Computed properties of Hf3TiAs4 (P3m1)

The starting structure is a calculated one from the Open Quantum Materials Database.

Method
PBEsol: plane-wave DFT, gave the structure
HSE06: hybrid DFT, at the PBEsol geometry
PET-OMat-S: machine-learned potential, relaxed for itself
r2SCAN: meta-GGA DFT, relaxed for itself

Computing times, on virtual CPUs of a shared Intel Xeon server
Method | k-points | One run
PBEsol | 11×11×3 | 76 s on 2 CPUs
r2SCAN | 11×11×3 | 1.9 min on 1 CPU
HSE06 | 10×10×3 | 2 min on 8 CPUs
PET-OMat-S | n/a | under 1 s on 1 CPU
PBEsol+DMFT (w2dynamics) | 10×10×4 | not given
One run is the wall time to compute the 8-atom cell from scratch, at fixed geometry with those k-points, plus any analysis of its bands, orbitals and charges, which differs between methods. DMFT's k-points and times are for primitive cells, which can have fewer atoms, and one run covers its bands and all the iterations of its loop.

HSE06 tends to make a metal's bands too wide and its moments too large, so a GGA is often nearer to measurement. The density of states is a broadened average over interpolated bands, and can be 20% or more from the value at the Fermi level itself.

Structure
The crystal is trigonal (P3m1). Its primitive cell in extended XYZ format, in Å:
8
Lattice="1.8585 -3.219 0 -3.7169 0 0 0 0 -12.4802" pbc="T T T"
Ti -1.858 -1.073 -2.823
As 0 0 -4.391
As -1.858 -1.073 -10.786
As 0 -2.146 -7.587
As 0 -2.146 -1.515
Hf 0 0 -0.001
Hf 0 0 -9.093
Hf -1.858 -1.073 -6.079

Properties
Property | PBEsol | HSE06 | PET-OMat-S | r2SCAN
Formation energy (eV/atom) | −1.037 | n/a | −0.964 | −1.137
Volume per atom (Å³) | 18.67 | n/a | 19.38 | 19.17
Bulk modulus (GPa) | 134 | n/a | 124 | 131
Density of states at E_F (states/eV per atom) | 0.31 | 0.23 | n/a | 0.33
Shear modulus (GPa) | 73 | n/a | 66 | 75
Debye temperature from elasticity (K) | 340 | n/a | 327 | 346
Highest phonon at Γ (cm⁻¹) | 288 | n/a | 270 | 276

It has no band gap in PBEsol, and the states at the Fermi level are mainly Hf d and Ti d. It has none in HSE06 either. Dynamical mean-field theory (PBEsol+DMFT in w2dynamics; U = 3.7 eV and J = 0.57 eV on Ti d; a static U of 2 eV on As p) describes the paramagnet at 600 K. Such results depend on U and J, and some true Mott insulators stay metals. The paramagnet is a Fermi liquid. It has a mass enhancement of 1.1 and no large unscreened d moment.

Stability
At 0 K, PBEsol finds no imaginary vibration at the zone centre.